Monoclinic Co3IrGe4 from first principles

This crystal was derived from CoGe (Pnma) by replacing 25% of the Co by Ir in an ordered pattern.

The geometry is from r2SCAN (our DFT code, 500 eV cutoff) under symmetry constraints. Single-point runs followed with the hybrid HSE06 (VASP). Values from PBEsol (our DFT code) follow a separate relaxation.

Computing times, on virtual CPUs of a shared AMD EPYC server
Method | k-points | One run
r2SCAN (our DFT code) | 7×12×6 | 2.9 min on 1 CPU
PBEsol (our DFT code) | 7×12×6 | 1.9 min on 1 CPU
r2SCAN (our DFT code, second run) | 7×12×6 | 1.7 min on 1 CPU
HSE06 (our DFT code) | 6×10×5 | 3.9 min on 6 CPUs
HSE06 (VASP) | 6×10×6 | not given
RPA@r2SCAN (VASP) | n/a | not given
One run is the wall time to compute the 8-atom cell from scratch, at fixed geometry with those k-points, plus any analysis of its bands, orbitals and charges, which differs between methods. HSE06 (VASP) takes its exact exchange from every second k-point along each axis. The RPA's time for a cell covers about twenty starts of its program, on the primitive cell and several k-meshes, which count as one run.

The properties listed below are for a state with no moment on Co. HSE06 tends to make a metal's bands too wide and its moments too large, so a GGA is often nearer to measurement. The density of states is a broadened average over interpolated bands, and can be 20% or more from the value at the Fermi level itself.

The crystal is monoclinic, Pm (No. 6), with a = 5.460 Å, b = 3.173 Å, c = 6.220 Å, β = 90.5°. Its sites are Ir 1a (0.502, 0, 0.699); Co 1b (0.499, 1/2, 0.295), 1b (0.994, 1/2, 0.205), 1a (0.000, 0, 0.800); Ge 1a (0.698, 0, 0.074), 1b (0.293, 1/2, 0.947), 1b (0.822, 1/2, 0.559), 1a (0.192, 0, 0.419).

Property | Method and value
Formation energy (eV/atom) | r2SCAN gives −0.124, PBEsol gives −0.289
Volume per atom (Å³) | r2SCAN gives 13.47, PBEsol gives 13.30
Bulk modulus (GPa) | PBEsol gives 182
Density of states within 0.4 eV of E_F (states/eV per atom) | r2SCAN gives 0.61, HSE06 gives 0.23, PBEsol gives 0.68
Shear modulus (GPa) | PBEsol gives 77
Debye temperature from elasticity (K) | PBEsol gives 385

It has no band gap in r2SCAN, and the states at the Fermi level are mainly Co d. It has none in HSE06 either. The machine-learned potential PET-OMat-S disagrees on the shear modulus, giving 54 GPa.

At 0 K, r2SCAN finds no imaginary vibration at the zone centre, though the machine-learned potential PET-OMat-S finds a vibration that is very soft or unstable. The RPA's numerical error is about 5 meV per atom in a crystal with a clear gap and 15 in one without, or at times three times that, so it doesn't resolve smaller differences. Its formation energies count from magnetic elements whose own energies can be 0.1 to 0.2 eV per atom off. In RPA@r2SCAN (VASP), at the r2SCAN geometry, this crystal's formation energy from the elements is −0.179 eV/atom, and its energy of mixing from CoGe and IrGe in the Pnma structure is −7.5 meV/atom.